Relaxed structures: Cd5ZnS5Te

In Cd5ZnS5Te, every Zn atom was replaced by Be, Mg, Hg or Pb. Each began in the structure of Cd5ZnS5Te, and the atoms and the lattice relaxed within its symmetry.

Cd5ZnS5Te (P3m1), relaxed in HSE06 (VASP):
{"group": "P3m1", "cell": {"a": 4.187, "c": 20.59}, "sites": [["Cd", "1a", 0, 0, 0.4835], ["Cd", "1a", 0, 0, 0.8454], ["Cd", "1c", "2/3", "1/3", 0.0099], ["Cd", "1c", "2/3", "1/3", 0.3185], ["Cd", "1c", "2/3", "1/3", 0.6822], ["S", "1a", 0, 0, 0.2785], ["S", "1a", 0, 0, 0.9695], ["S", "1c", "2/3", "1/3", 0.1341], ["S", "1c", "2/3", "1/3", 0.4422], ["S", "1c", "2/3", "1/3", 0.8054], ["Te", "1a", 0, 0, 0.62], ["Zn", "1a", 0, 0, 0.1648]]}

Cd5BeS5Te (P3m1), unstable to distortion according to a learned potential, relaxed in HSE06 (VASP):
{"group": "P3m1", "cell": {"a": 4.127, "c": 20.465}, "sites": [["Be", "1a", 0, 0, 0.1692], ["Cd", "1a", 0, 0, 0.4807], ["Cd", "1a", 0, 0, 0.8492], ["Cd", "1c", "2/3", "1/3", 0.0171], ["Cd", "1c", "2/3", "1/3", 0.3123], ["Cd", "1c", "2/3", "1/3", 0.6828], ["S", "1a", 0, 0, 0.2697], ["S", "1a", 0, 0, 0.973], ["S", "1c", "2/3", "1/3", 0.1412], ["S", "1c", "2/3", "1/3", 0.436], ["S", "1c", "2/3", "1/3", 0.8057], ["Te", "1a", 0, 0, 0.6171]]}

Cd5MgS5Te (P3m1), relaxed in HSE06 (VASP):
{"group": "P3m1", "cell": {"a": 4.224, "c": 20.611}, "sites": [["Cd", "1a", 0, 0, 0.4837], ["Cd", "1a", 0, 0, 0.8442], ["Cd", "1c", "2/3", "1/3", 0.0074], ["Cd", "1c", "2/3", "1/3", 0.3205], ["Cd", "1c", "2/3", "1/3", 0.6823], ["Mg", "1a", 0, 0, 0.1629], ["S", "1a", 0, 0, 0.2817], ["S", "1a", 0, 0, 0.9685], ["S", "1c", "2/3", "1/3", 0.1313], ["S", "1c", "2/3", "1/3", 0.4446], ["S", "1c", "2/3", "1/3", 0.8057], ["Te", "1a", 0, 0, 0.6211]]}

Cd5HgS5Te (P3m1), relaxed in HSE06 (VASP):
{"group": "P3m1", "cell": {"a": 4.253, "c": 20.759}, "sites": [["Cd", "1a", 0, 0, 0.487], ["Cd", "1a", 0, 0, 0.8411], ["Cd", "1c", "2/3", "1/3", 0.0016], ["Cd", "1c", "2/3", "1/3", 0.3256], ["Cd", "1c", "2/3", "1/3", 0.6813], ["Hg", "1a", 0, 0, 0.1644], ["S", "1a", 0, 0, 0.288], ["S", "1a", 0, 0, 0.9647], ["S", "1c", "2/3", "1/3", 0.1252], ["S", "1c", "2/3", "1/3", 0.4484], ["S", "1c", "2/3", "1/3", 0.8042], ["Te", "1a", 0, 0, 0.6227]]}

Cd5PbS5Te (P3m1), unstable to distortion according to a learned potential, relaxed in HSE06 (VASP):
{"group": "P3m1", "cell": {"a": 4.28, "c": 21.612}, "sites": [["Cd", "1a", 0, 0, 0.4936], ["Cd", "1a", 0, 0, 0.8342], ["Cd", "1c", "2/3", "1/3", 0.3409], ["Cd", "1c", "2/3", "1/3", 0.6818], ["Cd", "1c", "2/3", "1/3", 0.987], ["Pb", "1a", 0, 0, 0.1658], ["S", "1a", 0, 0, 0.3048], ["S", "1a", 0, 0, 0.9535], ["S", "1c", "2/3", "1/3", 0.1064], ["S", "1c", "2/3", "1/3", 0.4598], ["S", "1c", "2/3", "1/3", 0.8003], ["Te", "1a", 0, 0, 0.626]]}
